Relaxed structures: Sr2TiCoO6

A uniaxial stress strained Sr2TiCoO6 along [001]. Positive strain is tensile. The atoms and the rest of the lattice relaxed, so that the only stress is the imposed one.

Sr2TiCoO6 (P4/mmm), +1.5% uniaxial strain along [001], spin-polarized, relaxed in PBEsol (VASP):
{"group": "P4/mmm", "cell": {"a": 5.353, "c": 3.915}, "sites": [["Co", "1b", 0, 0, 0.5], ["O", "1a", 0, 0, 0], ["O", "1c", 0.5, 0.5, 0], ["O", "4k", 0.2451, 0.2451, 0.5], ["Sr", "2f", 0, 0.5, 0], ["Ti", "1d", 0.5, 0.5, 0.5]]}

Sr2TiCoO6 (P4/mmm), +3% uniaxial strain along [001], spin-polarized, relaxed in PBEsol (VASP):
{"group": "P4/mmm", "cell": {"a": 5.333, "c": 3.973}, "sites": [["Co", "1b", 0, 0, 0.5], ["O", "1a", 0, 0, 0], ["O", "1c", 0.5, 0.5, 0], ["O", "4k", 0.245, 0.245, 0.5], ["Sr", "2f", 0, 0.5, 0], ["Ti", "1d", 0.5, 0.5, 0.5]]}

Sr2TiCoO6 (P4/mmm), +4.5% uniaxial strain along [001], spin-polarized, relaxed in PBEsol (VASP):
{"group": "P4/mmm", "cell": {"a": 5.315, "c": 4.031}, "sites": [["Co", "1b", 0, 0, 0.5], ["O", "1a", 0, 0, 0], ["O", "1c", 0.5, 0.5, 0], ["O", "4k", 0.2449, 0.2449, 0.5], ["Sr", "2f", 0, 0.5, 0], ["Ti", "1d", 0.5, 0.5, 0.5]]}

Sr2TiCoO6 (P4/mmm), +4.5% uniaxial strain along [001], other dimensions held, spin-polarized, relaxed in PBEsol (VASP):
{"group": "P4/mmm", "cell": {"a": 5.374, "c": 4.031}, "sites": [["Co", "1b", 0, 0, 0.5], ["O", "1a", 0, 0, 0], ["O", "1c", 0.5, 0.5, 0], ["O", "4k", 0.2451, 0.2451, 0.5], ["Sr", "2f", 0, 0.5, 0], ["Ti", "1d", 0.5, 0.5, 0.5]]}
